Relaxed structures: GeTe

In GeTe, every Te atom was replaced by S or Se. Each began in the structure of GeTe, and the atoms and the lattice relaxed within its symmetry.

GeTe (Cmcm), relaxed in r2SCAN+rVV10 (our DFT code):
{"group": "Cmcm", "cell": {"a": 3.943, "b": 14.704, "c": 4.252}, "sites": [["Ge", "4c", 0, 0.0453, 0.25], ["Te", "4c", 0, 0.3388, 0.75]]}

GeTe (Cmcm), relaxed in LDA (VASP) (doubtful: it relaxed to a cell whose proportions differ from the given one's by over 8%):
{"group": "Cmcm", "cell": {"a": 3.992, "b": 13.62, "c": 4.248}, "sites": [["Ge", "4c", 0, 0.0483, 0.25], ["Te", "4c", 0, 0.3262, 0.75]]}

GeTe (Cmcm), relaxed in vdW-DF-C09 (SIESTA) (doubtful: it relaxed to a cell whose proportions differ from the given one's by over 8%):
{"group": "Cmcm", "cell": {"a": 4.056, "b": 13.849, "c": 4.279}, "sites": [["Ge", "4c", 0, 0.0489, 0.75], ["Te", "4c", 0, 0.3257, 0.25]]}

GeS (Cmcm), relaxed in r2SCAN+rVV10 (our DFT code):
{"group": "Cmcm", "cell": {"a": 3.429, "b": 13.485, "c": 4.142}, "sites": [["Ge", "4c", 0, 0.0503, 0.25], ["S", "4c", 0, 0.3429, 0.75]]}

GeS (Cmcm), relaxed in vdW-DF-C09 (SIESTA):
{"group": "Cmcm", "cell": {"a": 3.47, "b": 12.842, "c": 4.193}, "sites": [["Ge", "4c", 0, 0.0536, 0.75], ["S", "4c", 0, 0.3309, 0.25]]}

GeSe (Cmcm), relaxed in r2SCAN+rVV10 (our DFT code):
{"group": "Cmcm", "cell": {"a": 3.616, "b": 13.928, "c": 4.168}, "sites": [["Ge", "4c", 0, 0.0486, 0.75], ["Se", "4c", 0, 0.3403, 0.25]]}

GeSe (Cmcm), relaxed in rVV10 (our DFT code):
{"group": "Cmcm", "cell": {"a": 3.719, "b": 13.686, "c": 4.296}, "sites": [["Ge", "4c", 0, 0.0512, 0.75], ["Se", "4c", 0, 0.3331, 0.25]]}

GeSe (Cmcm), relaxed in LDA (VASP):
{"group": "Cmcm", "cell": {"a": 3.627, "b": 13.118, "c": 4.173}, "sites": [["Ge", "4c", 0, 0.0516, 0.75], ["Se", "4c", 0, 0.3294, 0.25]]}

GeSe (Cmcm), relaxed in vdW-DF-C09 (SIESTA):
{"group": "Cmcm", "cell": {"a": 3.681, "b": 13.373, "c": 4.213}, "sites": [["Ge", "4c", 0, 0.0516, 0.75], ["Se", "4c", 0, 0.3299, 0.25]]}

GeSe (Cmcm), held on the lattice of GeTe, relaxed in r2SCAN+rVV10 (our DFT code):
{"group": "Cmcm", "cell": {"a": 3.943, "b": 14.703, "c": 4.252}, "sites": [["Ge", "4c", 0, 0.0453, 0.75], ["Se", "4c", 0, 0.3556, 0.25]]}

GeSe (Cmcm), held on the lattice of GeTe, relaxed in rVV10 (our DFT code):
{"group": "Cmcm", "cell": {"a": 4.067, "b": 14.422, "c": 4.374}, "sites": [["Ge", "4c", 0, 0.049, 0.75], ["Se", "4c", 0, 0.3476, 0.25]]}

GeSe (Cmcm), held on the lattice of GeTe, relaxed in vdW-DF-C09 (SIESTA) (doubtful: it relaxed to a cell whose proportions differ from the given one's by over 8%):
{"group": "Cmcm", "cell": {"a": 4.056, "b": 13.848, "c": 4.278}, "sites": [["Ge", "4c", 0, 0.0506, 0.75], ["Se", "4c", 0, 0.3426, 0.25]]}
